Hg6Cd2Se3STe4 (Pm)

Hg6Cd2Se3STe4 was modelled from Hg3ZnSe2Te2 (R3m; itself made from Hg2SeTe by substitution) by replacing Zn by Cd, then replacing 25% of the Se by S in an ordered pattern.

The geometry is from r2SCAN (VASP, 450 eV cutoff) under symmetry constraints. Values from PBEsol (Quantum ESPRESSO) and the machine-learned potential PET-OMat-S follow a separate relaxation.

Computing times, on virtual CPUs of a shared Intel Xeon server
Method | k-points | One run
r2SCAN (VASP) | 7×4×2 | not given
r2SCAN (GPAW) | 7×4×2 | 9.6 min on 8 CPUs
PBEsol (Quantum ESPRESSO) | 7×4×2 | not given
TM (VASP) | 7×4×2 | not given
HSE03 (VASP) | 4×2×1 | not given
HSE06 (VASP) | 8×4×2 | not given
PET-OMat-S | n/a | under 1 s on 1 CPU
One run is the wall time to compute the 16-atom cell from scratch, at fixed geometry with those k-points, plus any analysis of its bands, orbitals and charges, which differs between methods. HSE06 (VASP) takes its exact exchange from every second k-point along each axis.

The formation energy's elemental references include the S8 molecule.

The crystal is monoclinic (Pm). Its primitive cell in extended XYZ format, in Å:
16
Lattice="-2.244 -3.8868 0 -6.7313 3.8863 0.0028 2.2483 -1.298 -14.6497" pbc="T T T"
Cd 0.065 -0.038 -11.151
Cd -4.546 0.033 -11.161
S -4.48 2.586 -11.853
Se -2.246 -1.295 -11.845
Se -6.729 1.294 -4.553
Se -2.242 1.294 -4.588
Te -4.501 2.599 -0.902
Te -2.23 -1.303 -0.897
Te 0.016 -0.009 -8.299
Te -4.501 0.008 -8.312
Hg -4.489 2.592 -14.44
Hg -2.234 -1.302 -14.522
Hg -4.478 2.585 -3.742
Hg -2.247 -1.294 -3.749
Hg -6.734 1.297 -7.209
Hg -2.238 1.292 -7.272

Formation energy (eV/atom): r2SCAN gives −0.311, PBEsol gives −0.220, PET-OMat-S gives −0.252
Volume per atom (Å³): r2SCAN gives 31.94, PBEsol gives 31.18, PET-OMat-S gives 33.12
Bulk modulus (GPa): PET-OMat-S gives 37

It has no band gap in r2SCAN. It has none in HSE06 either.

At 0 K, PET-OMat-S finds no imaginary vibration in a supercell of 64 atoms.